Relaxed structures: Ti3Pt3Ge2Si

Films of Ti3Pt3Ge2Si with (11-20) faces were cut to different thicknesses. Each has the bulk's composition, and bare surfaces. Indices refer to the conventional cell of the ordered crystal (P3m1). On the cubic axes of the simpler crystal in which Si and Ge aren't told apart, (11-20) is of the type {110}. The in-plane lattice was held at the bulk's, and all atoms relaxed.

The (11-20) surface of Ti3Pt3Ge2Si (P3m1), 4.2 Å film, relaxed in PBE (GPAW):
18
Lattice="10.3264 0 0 0 7.2958 0 0 0 15.1056" pbc="T T F"
Ge 5.065 3.635 6.297
Ge 8.58 0.973 6.441
Pt 7.635 3.494 6.428
Ti 10.153 3.492 6.524
Pt 4.382 6.192 6.475
Ti 6.929 5.994 6.647
Ti 3.521 1.361 6.698
Si 1.924 6.42 6.741
Pt 0.862 1.27 6.866
Pt 0.862 4.918 8.24
Si 1.924 2.772 8.364
Ti 3.521 5.009 8.408
Ti 6.929 2.346 8.459
Pt 4.382 2.544 8.63
Ti 10.153 7.139 8.582
Ge 8.58 4.621 8.664
Pt 7.635 7.142 8.678
Ge 5.065 7.283 8.808

The (11-20) surface of Ti3Pt3Ge2Si (P3m1), 6.3 Å film, relaxed in PBE (GPAW):
27
Lattice="10.3264 0 0 0 7.2958 0 0 0 17.2111" pbc="T T F"
Ge 5.129 3.604 6.331
Ge 8.586 1.158 6.389
Ti 3.484 1.294 6.496
Ti 10.298 3.591 6.543
Ti 6.883 6.081 6.504
Pt 7.738 3.644 6.599
Pt 4.288 6.093 6.595
Pt 0.908 1.247 6.681
Si 1.83 6.248 6.693
Ge 5.155 0.026 8.606
Pt 4.232 2.399 8.606
Ti 6.857 2.399 8.606
Si 1.741 2.458 8.606
Pt 0.876 4.804 8.606
Ti 3.445 4.813 8.606
Ge 8.62 4.862 8.606
Pt 7.68 7.23 8.606
Ti 10.257 7.23 8.606
Pt 0.908 1.247 10.53
Si 1.83 6.248 10.518
Pt 7.738 3.644 10.612
Pt 4.288 6.093 10.616
Ti 3.484 1.294 10.715
Ti 10.298 3.591 10.668
Ti 6.883 6.081 10.707
Ge 8.586 1.158 10.823
Ge 5.129 3.604 10.88

The (11-20) surface of Ti3Pt3Ge2Si (P3m1), 8.4 Å film, relaxed in PBE (GPAW):
36
Lattice="10.3264 0 0 0 7.2958 0 0 0 19.3167" pbc="T T F"
Ge 8.598 1.164 6.412
Ge 5.13 3.626 6.359
Ti 3.484 1.3 6.508
Ti 6.893 6.1 6.524
Pt 7.74 3.649 6.585
Ti 10.307 3.584 6.559
Pt 4.293 6.11 6.584
Pt 0.91 1.244 6.682
Si 1.839 6.265 6.711
Ge 5.152 0.005 8.614
Si 1.731 2.433 8.629
Pt 4.238 2.407 8.615
Ti 6.852 2.407 8.56
Pt 0.884 4.823 8.595
Ti 3.433 4.829 8.571
Ge 8.611 4.858 8.608
Ti 10.296 7.247 8.62
Pt 7.71 7.258 8.622
Pt 0.884 1.175 10.721
Ti 3.433 1.182 10.745
Ge 8.611 1.21 10.709
Pt 7.71 3.61 10.695
Ti 10.296 3.599 10.697
Ge 5.152 3.653 10.703
Si 1.731 6.081 10.687
Pt 4.238 6.055 10.702
Ti 6.852 6.055 10.757
Si 1.839 2.617 12.606
Pt 0.91 4.892 12.635
Pt 7.74 0.001 12.732
Pt 4.293 2.462 12.733
Ti 6.893 2.452 12.792
Ti 3.484 4.948 12.809
Ti 10.307 7.232 12.758
Ge 8.598 4.812 12.904
Ge 5.13 7.274 12.957
